Relaxed structures: TaAl3

In TaAl3, a fraction x of the Ta atoms was replaced by Nb. Every composition used one cell of 8 atoms with 2 of these sites, and the atoms and the lattice relaxed.

TaNbAl6 (Cmmm), relaxed in PBE (Quantum ESPRESSO):
{"group": "Cmmm", "cell": {"a": 5.448, "b": 8.598, "c": 5.448}, "sites": [["Al", "2b", 0, 0.5, 0], ["Al", "2d", 0, 0, 0.5], ["Al", "8m", 0.25, 0.25, 0.2502], ["Nb", "2a", 0, 0, 0], ["Ta", "2c", 0, 0.5, 0.5]]}

TaNbAl6 (Cmmm), relaxed in vdW-DF-cx (SIESTA):
{"group": "Cmmm", "cell": {"a": 5.442, "b": 8.586, "c": 5.442}, "sites": [["Al", "2b", 0, 0.5, 0], ["Al", "2d", 0, 0, 0.5], ["Al", "8m", 0.25, 0.25, 0.2503], ["Nb", "2a", 0, 0, 0], ["Ta", "2c", 0, 0.5, 0.5]]}
